Computed properties of Li3AsSe4 (I-42m)

This crystal was built from Cu3AsSe4 (I-42m) by replacing Cu by Li.

The geometry is from r2SCAN (our DFT code, 500 eV cutoff) under symmetry constraints. Values from the hybrid HSE06 (our DFT code), PBEsol (our DFT code) and the machine-learned potential SevenNet-l3i5 follow a separate relaxation.

Computing times, on virtual CPUs of a shared AMD EPYC server
Method | k-points | One run
r2SCAN (our DFT code) | 9×9×9 | 2.5 min on 1 CPU
PBEsol (our DFT code) | 9×9×9 | 2.6 min on 1 CPU
SCAN (GPAW) | 9×9×9 | not given
mBEEF (VASP) | 9×9×9 | not given
HSE12 (VASP) | 5×5×5 | not given
HSE06 (our DFT code) | 9×9×9 | 2.4 min on 16 CPUs
SevenNet-l3i5 | n/a | under 1 s on 1 CPU
One run is the wall time to compute the 8-atom cell from scratch, at fixed geometry with those k-points, plus any analysis of its bands, orbitals and charges, which differs between methods.

The crystal is tetragonal (I-42m). Its primitive cell in POSCAR format:
Li3AsSe4
1.0
-2.9814 2.9814 5.3795
2.9814 -2.9814 5.3795
2.9814 2.9814 -5.3795
Li As Se
3 1 4
Direct
0 0 0
0.25 0.75 0.5
0.75 0.25 0.5
0.5 0.5 0
0.8512 0.4001 0
0.5999 0.5999 0.4511
0.4001 0.8512 0
0.1488 0.1488 0.5489

Li has 4 Se at 2.51 to 2.68 Å; As has 4 Se at 2.33 Å.

Property | r2SCAN | HSE06 | PBEsol | SevenNet-l3i5
Band gap (eV) | 1.75 | 2.44 | 1.29 | n/a
Formation energy (eV/atom) | −0.837 | −0.820 | −0.681 | −0.736
Volume per atom (Å³) | 23.91 | 23.92 | 23.30 | 24.41
Bulk modulus (GPa) | n/a | 28 | 28 | 27
Harmonic-mean electron mass (m_e) | n/a | 0.843 | 0.812 | n/a
Harmonic-mean hole mass (m_e) | 1.07 | n/a | 0.93 | n/a
Shear modulus (GPa) | n/a | 11 | 8 | 9
Debye temperature from elasticity (K) | n/a | 206 | 173 | 184
Highest TO phonon at Γ (cm⁻¹) | 375 | 367 | 396 | 351

In r2SCAN the valence edge is mainly Se p; the conduction edge is mainly Se p and As s.

At 0 K, r2SCAN finds no imaginary vibration at the zone centre.